Relaxed structures: Ga5N2As3

One point defect at a time was put into Ga5N2As3: Ga vacancy (site 1 of 3); Ga vacancy (site 3 of 3); Ga interstitial. The perfect cell has 30 atoms. Its lattice was held, and the atoms relaxed.

Ga5N2As3 (C2), relaxed in r2SCAN:
{"group": "C2", "cell": {"a": 11.451, "b": 5.181, "c": 8.149, "beta": 134.18}, "sites": [["As", "2a", 0, 0.349, 0], ["As", "4c", 0.0911, 0.8477, 0.7832], ["Ga", "2b", 0, 0.5201, 0.5], ["Ga", "4c", 0.139, 0.0963, 0.3495], ["Ga", "4c", 0.214, 0.6486, 0.1416], ["N", "4c", 0.1958, 0.3479, 0.5841]]}

A neutral Ga vacancy (site 1 of 3) in Ga5N2As3 (C2), 30-atom cell, relaxed in r2SCAN:
29
Lattice="-5.7025 0 5.8206 5.7483 0 5.8666 -5.7254 7.7717 -0.023" pbc="T T T"
Ga -4.133 5.973 0.877
As -2.324 4.404 1.35
Ga -0.234 0.501 2.032
N -4.402 7.22 2.251
Ga -2.751 2.468 2.69
N -1.052 1.768 3.413
Ga 0.443 3.085 3.844
As -9.122 6.866 4.534
As -4.051 5.111 4.643
As 2.259 1.734 4.658
Ga -1.515 0.59 4.926
Ga -1.781 6.045 5.029
As -5.667 1.84 5.812
As -0.091 4.451 5.832
As -5.526 6.748 5.82
Ga -4.038 3.497 6.533
Ga 1.675 0.664 6.743
As -2.141 1.848 6.914
As -2.148 7.007 7.217
Ga -6.081 5.642 7.946
Ga -0.348 3.138 7.958
N 1.157 1.792 8.324
N -4.604 4.332 8.264
Ga -2.738 0.22 8.688
Ga -2.819 5.178 8.753
N -1.324 4.116 9.246
N -6.769 7.015 9.238
Ga 0.486 0.47 9.707
Ga -1.649 3.29 10.905

A neutral Ga vacancy (site 1 of 3) in Ga5N2As3 (C2), 30-atom cell, relaxed in PBEsol:
29
Lattice="-5.6743 0 5.811 5.7341 0 5.8708 -5.7042 7.7664 -0.0299" pbc="T T T"
Ga -4.131 5.971 0.877
As -2.317 4.405 1.352
Ga -0.226 0.496 2.049
N -4.389 7.188 2.285
Ga -2.735 2.455 2.682
N -1.036 1.768 3.411
Ga 0.449 3.083 3.835
As -9.079 6.856 4.521
As -4.053 5.118 4.579
As 2.265 1.733 4.661
Ga -1.504 0.599 4.925
Ga -1.784 6.042 5.014
As -5.63 1.827 5.814
As -0.095 4.445 5.829
As -5.511 6.739 5.799
Ga -4.009 3.522 6.5
Ga 1.665 0.666 6.745
As -2.131 1.859 6.911
As -2.137 7.001 7.215
Ga -6.041 5.641 7.938
Ga -0.325 3.132 7.961
N -4.572 4.329 8.248
N 1.154 1.789 8.328
Ga -2.712 0.215 8.678
Ga -2.794 5.161 8.742
N -1.282 4.127 9.249
N -6.73 7.011 9.22
Ga 0.493 0.465 9.703
Ga -1.617 3.295 10.906

A neutral Ga vacancy (site 3 of 3) in Ga5N2As3 (C2), 30-atom cell, relaxed in r2SCAN:
29
Lattice="-5.7025 0 5.8206 5.7483 0 5.8666 -5.7254 7.7717 -0.023" pbc="T T T"
Ga -4.132 6.015 0.919
As -2.295 4.42 1.235
Ga -0.472 0.521 2.038
N -4.949 6.904 2.353
Ga -2.851 2.736 2.91
N -1.135 1.814 3.459
Ga 0.45 3.087 3.771
Ga -5.352 5.704 3.759
As 2.4 1.718 4.16
As -3.408 4.42 4.586
As -9.117 6.973 4.628
Ga -1.57 6.015 4.901
Ga -1.629 0.766 5.068
As -5.702 1.858 5.821
As 0.023 4.325 5.844
As -5.702 7.008 5.821
Ga 1.675 0.766 6.619
Ga -3.983 3.346 6.696
As -2.288 6.973 7.014
As -2.354 1.718 7.527
Ga -0.405 3.087 7.917
Ga -6.053 5.704 7.882
N 1.181 1.814 8.228
N -4.581 4.414 8.235
Ga -2.828 5.31 8.754
N -1.075 4.414 9.273
N -6.456 6.904 9.288
Ga 0.518 0.521 9.649
Ga -1.673 3.346 10.812

A neutral Ga vacancy (site 3 of 3) in Ga5N2As3 (C2), 30-atom cell, relaxed in PBEsol:
29
Lattice="-5.6743 0 5.811 5.7341 0 5.8708 -5.7042 7.7664 -0.0299" pbc="T T T"
Ga -4.114 6.032 0.92
As -2.289 4.421 1.23
Ga -0.479 0.531 2.046
N -4.935 6.91 2.358
Ga -2.837 2.732 2.905
N -1.125 1.82 3.454
Ga 0.455 3.077 3.772
Ga -5.341 5.692 3.751
As 2.383 1.677 4.181
As -3.385 4.421 4.581
As -9.056 6.967 4.613
Ga -1.56 6.032 4.891
Ga -1.614 0.812 5.091
As -5.674 1.852 5.811
As 0.03 4.332 5.841
As -5.674 6.991 5.811
Ga 1.674 0.812 6.591
Ga -3.942 3.329 6.692
As -2.293 6.967 7.009
As -2.323 1.677 7.501
Ga -0.395 3.077 7.91
Ga -6.008 5.692 7.871
N 1.185 1.82 8.228
N -4.549 4.397 8.229
Ga -2.807 5.288 8.746
N -1.065 4.397 9.264
N -6.414 6.91 9.264
Ga 0.538 0.531 9.636
Ga -1.673 3.329 10.801

A neutral Ga interstitial in Ga5N2As3 (C2), 30-atom cell, relaxed in r2SCAN:
31
Lattice="-5.7025 0 5.8206 5.7483 0 5.8666 -5.7254 7.7717 -0.023" pbc="T T T"
Ga -4.038 6.146 0.965
As -2.283 4.397 1.225
Ga -0.673 0.487 2.007
N -5.16 6.858 2.478
Ga -2.892 2.752 2.894
N -1.16 1.86 3.361
Ga -5.593 5.453 3.749
Ga 0.27 3.191 3.841
Ga -3.859 7.457 3.848
As -3.517 4.371 4.552
As -9.058 6.96 4.556
As 2.083 1.947 4.669
Ga -1.749 6.11 4.831
Ga -1.602 0.79 4.929
As -5.687 6.967 5.737
As -5.761 1.716 5.801
As -0.02 4.633 5.826
Ga -4.087 3.23 6.614
Ga 1.58 0.856 6.735
As -2.157 1.879 6.984
As -2.454 6.973 7.041
Ga -0.358 3.16 7.782
Ga -5.923 5.529 7.769
Ga -7.839 7.506 8.04
N -4.544 4.261 8.21
N 1.099 1.876 8.303
Ga -2.895 5.238 8.727
N -6.355 6.871 9.114
N -1.254 4.232 9.224
Ga 0.62 0.494 9.646
Ga -1.673 3.246 10.856

A neutral Ga interstitial in Ga5N2As3 (C2), 30-atom cell, relaxed in PBEsol:
31
Lattice="-5.6743 0 5.811 5.7341 0 5.8708 -5.7042 7.7664 -0.0299" pbc="T T T"
Ga -4.038 6.143 0.956
As -2.286 4.404 1.229
Ga -0.674 0.486 2.009
N -5.134 6.859 2.468
Ga -2.882 2.744 2.89
N -1.153 1.861 3.351
Ga -5.573 5.454 3.739
Ga 0.263 3.185 3.834
Ga -3.82 7.44 3.846
As -3.491 4.383 4.543
As -9.008 6.948 4.543
As 2.087 1.946 4.66
Ga -1.722 6.114 4.825
Ga -1.588 0.804 4.925
As -5.667 6.956 5.738
As -5.735 1.711 5.793
As -0.013 4.62 5.824
Ga -4.072 3.241 6.599
Ga 1.576 0.865 6.731
As -2.148 1.889 6.981
As -2.448 6.96 7.034
Ga -0.337 3.157 7.787
Ga -5.888 5.52 7.77
Ga -7.785 7.484 7.982
N -4.518 4.249 8.208
N 1.103 1.877 8.309
Ga -2.874 5.22 8.72
N -6.316 6.868 9.11
N -1.239 4.223 9.216
Ga 0.635 0.494 9.643
Ga -1.651 3.255 10.857
